Relaxed structures: TaMoSe4

In TaMoSe4, one Se atom in 16 (next to 3 Ta) was replaced by Cl, Te or Bi. All runs used one cell of 24 atoms, in which the atoms and the lattice relaxed.

Cl substituting for Se (next to 3 Ta) in TaMoSe4 (P-6m2), 1 in 16, relaxed in r2SCAN+D3(BJ) (VASP):
{"group": "P3m1", "cell": {"a": 6.73, "c": 12.962}, "sites": [["Cl", "1a", 0, 0, 0.6198], ["Mo", "1a", 0, 0, 0.0007], ["Mo", "3d", 0.0001, 0.5, 0.0005], ["Se", "1a", 0, 0, 0.3768], ["Se", "1c", "2/3", "1/3", 0.1266], ["Se", "1c", "2/3", "1/3", 0.8744], ["Se", "3d", 0.1665, 0.3331, 0.8743], ["Se", "3d", 0.1666, 0.3332, 0.1268], ["Se", "3d", 0.5005, 0.0011, 0.3679], ["Se", "3d", 0.5012, 0.0023, 0.632], ["Ta", "1c", "2/3", "1/3", 0.4997], ["Ta", "3d", 0.1759, 0.3518, 0.4992]]}

Te substituting for Se (next to 3 Ta) in TaMoSe4 (P-6m2), 1 in 16, relaxed in r2SCAN+D3(BJ) (VASP):
{"group": "P3m1", "cell": {"a": 6.779, "c": 13.093}, "sites": [["Mo", "1a", 0, 0, 0.0023], ["Mo", "3d", 0.5002, 0.0005, 0.003], ["Se", "1a", 0, 0, 0.364], ["Se", "1c", "2/3", "1/3", 0.1274], ["Se", "1c", "2/3", "1/3", 0.878], ["Se", "3d", 0.0015, 0.5008, 0.6221], ["Se", "3d", 0.0022, 0.5011, 0.3688], ["Se", "3d", 0.1665, 0.3329, 0.1271], ["Se", "3d", 0.1674, 0.3348, 0.8786], ["Ta", "1c", "2/3", "1/3", 0.4959], ["Ta", "3d", 0.161, 0.322, 0.495], ["Te", "1a", 0, 0, 0.6487]]}

Te substituting for Se (next to 3 Ta) in TaMoSe4 (P-6m2), 1 in 16, relaxed in PBE+D3(BJ) (GPAW):
{"group": "P3m1", "cell": {"a": 6.717, "c": 12.792}, "sites": [["Mo", "1a", 0, 0, 0.0016], ["Mo", "3d", 0.5003, 0.0006, 0.0024], ["Se", "1a", 0, 0, 0.3619], ["Se", "1c", "2/3", "1/3", 0.131], ["Se", "1c", "2/3", "1/3", 0.8731], ["Se", "3d", 0.0005, 0.5003, 0.629], ["Se", "3d", 0.0006, 0.5003, 0.3635], ["Se", "3d", 0.1664, 0.3328, 0.1306], ["Se", "3d", 0.1675, 0.335, 0.8737], ["Ta", "1c", "2/3", "1/3", 0.4969], ["Ta", "3d", 0.1646, 0.3292, 0.4955], ["Te", "1a", 0, 0, 0.6513]]}

Bi substituting for Se (next to 3 Ta) in TaMoSe4 (P-6m2), 1 in 16, relaxed in r2SCAN+D3(BJ) (VASP):
{"group": "P3m1", "cell": {"a": 6.686, "c": 13.342}, "sites": [["Bi", "1a", 0, 0, 0.6649], ["Mo", "1a", 0, 0, 0.0049], ["Mo", "3d", 0.5005, 0.001, 0.0055], ["Se", "1a", 0, 0, 0.357], ["Se", "1c", "2/3", "1/3", 0.129], ["Se", "1c", "2/3", "1/3", 0.8814], ["Se", "3d", 0.0035, 0.5018, 0.3655], ["Se", "3d", 0.1665, 0.3331, 0.1285], ["Se", "3d", 0.1675, 0.335, 0.8824], ["Se", "3d", 0.5006, 0.0012, 0.6204], ["Ta", "1c", "2/3", "1/3", 0.4931], ["Ta", "3d", 0.1597, 0.3193, 0.4877]]}

Bi substituting for Se (next to 3 Ta) in TaMoSe4 (P-6m2), 1 in 16, relaxed in PBE+D3(BJ) (GPAW):
{"group": "P3m1", "cell": {"a": 6.62, "c": 13.073}, "sites": [["Bi", "1a", 0, 0, 0.6695], ["Mo", "1a", 0, 0, 0.0049], ["Mo", "3d", 0.5007, 0.0015, 0.0056], ["Se", "1a", 0, 0, 0.3532], ["Se", "1c", "2/3", "1/3", 0.1331], ["Se", "1c", "2/3", "1/3", 0.877], ["Se", "3d", 0.0021, 0.501, 0.3599], ["Se", "3d", 0.1665, 0.333, 0.1324], ["Se", "3d", 0.1678, 0.3357, 0.8786], ["Se", "3d", 0.501, 0.002, 0.6256], ["Ta", "1c", "2/3", "1/3", 0.4932], ["Ta", "3d", 0.1621, 0.3242, 0.4875]]}
